Relaxed structures: PtSeTe

Superlattices of PtSeTe and PtSTe were built with (0001) interfaces. Each has n planes of Se and then n of S, and n was varied. Each stands free: its atoms and lattice relaxed, so the two kinds of layer share one in-plane lattice. The two pure crystals are given unstrained, in the same structure.

Pt2SeSTe2 (P3m1), 1 + 1 superlattice, relaxed in PBE+D3(BJ) (VASP):
{"group": "P3m1", "cell": {"a": 3.881, "c": 9.639}, "sites": [["Pt", "1b", "1/3", "2/3", 0.4867], ["Pt", "1b", "1/3", "2/3", 0.9994], ["S", "1a", 0, 0, 0.3688], ["Se", "1a", 0, 0, 0.8679], ["Te", "1c", "2/3", "1/3", 0.1459], ["Te", "1c", "2/3", "1/3", 0.6313]]}

Pt2SeSTe2 (P3m1), 2 + 2 superlattice, relaxed in PBE+D3(BJ) (VASP):
{"group": "P3m1", "cell": {"a": 3.877, "c": 19.326}, "sites": [["Pt", "1b", "1/3", "2/3", 0.0037], ["Pt", "1b", "1/3", "2/3", 0.247], ["Pt", "1b", "1/3", "2/3", 0.4895], ["Pt", "1b", "1/3", "2/3", 0.7461], ["S", "1a", 0, 0, 0.1883], ["S", "1a", 0, 0, 0.4304], ["Se", "1a", 0, 0, 0.6799], ["Se", "1a", 0, 0, 0.9379], ["Te", "1c", "2/3", "1/3", 0.0768], ["Te", "1c", "2/3", "1/3", 0.3194], ["Te", "1c", "2/3", "1/3", 0.562], ["Te", "1c", "2/3", "1/3", 0.8192]]}
